Computed properties of Sn3Hf3S6TeSe5 (P31m)

This crystal was derived from SnPtS2Se2 (P3m1; itself made from SnS2 by substitution) by replacing Pt by Hf, then replacing 16.7% of the Se by Te in an ordered pattern.

The geometry is from PBE+D3(BJ) (420 eV cutoff) under symmetry constraints.

Computing times, on virtual CPUs of a shared Intel Xeon (Granite Rapids) server
Method | k-points | One run
PBE+D3(BJ) | 6×6×3 | 4.1 min on 2 CPUs
One run is the wall time to compute the 18-atom cell from scratch, at fixed geometry with those k-points, plus any analysis of its bands, orbitals and charges, which differs between methods.

Spin-orbit coupling is left out of the properties listed below, though the crystal holds Te. The formation energy's elemental references include the S8 molecule.

{"space_group": "P31m (No. 157)", "abc_angstrom": [6.446, 6.446, 12.094], "angles": [90, 90, 120], "sites": [["S", "3c", 0, 0.3355, 0.2521], ["S", "3c", 0, 0.6706, 0.7499], ["Te", "1a", 0, 0, 0.0191], ["Se", "2b", 0.3333, 0.6667, 0.9966], ["Se", "1a", 0, 0, 0.507], ["Se", "2b", 0.3333, 0.6667, 0.5083], ["Sn", "3c", 0, 0.6661, 0.3737], ["Hf", "3c", 0, 0.3381, 0.8624]]}

Hf has 3 S at 2.54 to 2.55, 2 Se at 2.68 and 1 Te at 2.89 Å; Sn has 3 S at 2.59 to 2.61 and 3 Se at 2.69 Å.

Property | PBE+D3(BJ)
Band gap (eV) | 0.28
Formation energy (eV/atom) | −0.927
Volume per atom (Å³) | 24.18

Its PBE+D3(BJ) energy of mixing from SnHfS2Se2 and SnHfS2Te2 in the P3m1 structure is +5 meV/atom.